Magnetic moments of Cs6FeNiO5 (Cm)

The starting structure is that of Cs6Fe2O5 (Cm), with the Fe on one of its sites replaced by Ni.

VASP relaxed the atoms and the lattice in PBE+U, with PBE PAW potentials (O, Fe_pv, Ni_pv, Cs_sv), a 520 eV cutoff, Gaussian smearing of 0.05 eV, U = 5.3 eV on Fe d, U = 6.2 eV on Ni d and 4×4×3 k-points along the computed cell's own vectors. r2SCAN was run once at that geometry, with no U, from the same starting spins. The spins are collinear and spin–orbit coupling is left out, so no moment has an orbital part. An atom's moment is the part within a sphere round it, so the atoms' moments needn't add up to the cell's. In a test, such moments on V to Ni lay typically 0.2 to 0.4 μB from measured ordered moments. In a test, a search of spin orders like the one below ended with antiparallel spins for three in four known antiferromagnets, and with parallel ones for seven in eight ferromagnets.

Computing times, on virtual CPUs of a shared server
Method | k-points | Work | Runs | Total CPU time
PBE+U (VASP) | 4×4×3 | 1 cell of 13 atoms, relaxed | 16 | 7.6 h
r2SCAN (VASP) | 4×4×3 | 1 cell of 13 atoms, fixed geometry | 1 | 42 min
A total includes any relaxation, mostly from another method's geometry, and further runs for band edges, spin states, other properties or references, whose cells and meshes can differ.

The PBE+U formation energy is against the pure elements, each relaxed by the same method but with no U on Fe or Ni. It includes the fitted corrections of Wang et al. (2021) that the Materials Project uses: −0.687 eV for each O, −2.256 eV for each Fe and −2.541 eV for each Ni. In a test on known compounds, such values lay typically 0.05 eV per atom from measured enthalpies, and over 0.18 in one case of ten. It doesn't show whether the crystal is stable against other compounds.

The crystal is monoclinic, Cm (No. 8), with a = 7.542 Å, b = 12.476 Å, c = 7.436 Å, β = 96.8°. These and the sites are of the conventional cell, and the computed one has 13 atoms.

Element | Site | Position | Spin moment in PBE+U (μB) | Spin moment in r2SCAN (μB)
O | 2a | 0.3831, 0, 0.2711 | −0.02 | −0.02
O | 4b | 0.1451, 0.3683, 0.5885 | 0.08 | 0.15
O | 4b | 0.0544, 0.1277, 0.0392 | −0.11 | −0.19
Fe | 2a | 0.5503, 0, 0.4896 | 3.65 | 3.44
Ni | 2a | 0.1645, 0, 0.1191 | −1.60 | −1.40
Cs | 2a | 0.9910, 0, 0.6423 | 0.00 | 0.00
Cs | 2a | 0.7097, 0, 0.0151 | 0.00 | 0.00
Cs | 4b | 0.3478, 0.2397, 0.3136 | 0.00 | 0.00
Cs | 4b | 0.3552, 0.2127, 0.8175 | 0.00 | 0.00

Property | Method and value
Net spin moment of the 13-atom cell | PBE+U gives 2.00 μB, r2SCAN gives 2.00 μB
Formation energy | PBE+U gives −1.325 eV/atom
Volume | PBE+U gives 26.72 Å³ per atom

In PBE+U the state given has antiparallel spins that don't cancel, and a gap at the computed k-points. Its spins started with sizes of 5 μB on Fe and 3 μB on Ni. The crystal was first relaxed from a start with parallel spins, and two other patterns of signs were then tried at that geometry. The lower lay 36 meV per atom of Fe or Ni below the first state, so it was relaxed in its turn and is the one given. The first had parallel spins, with a net moment of 6.00 μB for this cell. An order that wasn't tried may lie lower. The relaxation kept the symmetry of the atoms and their starting spins. Any distortions of under 0.02 Å were then averaged out.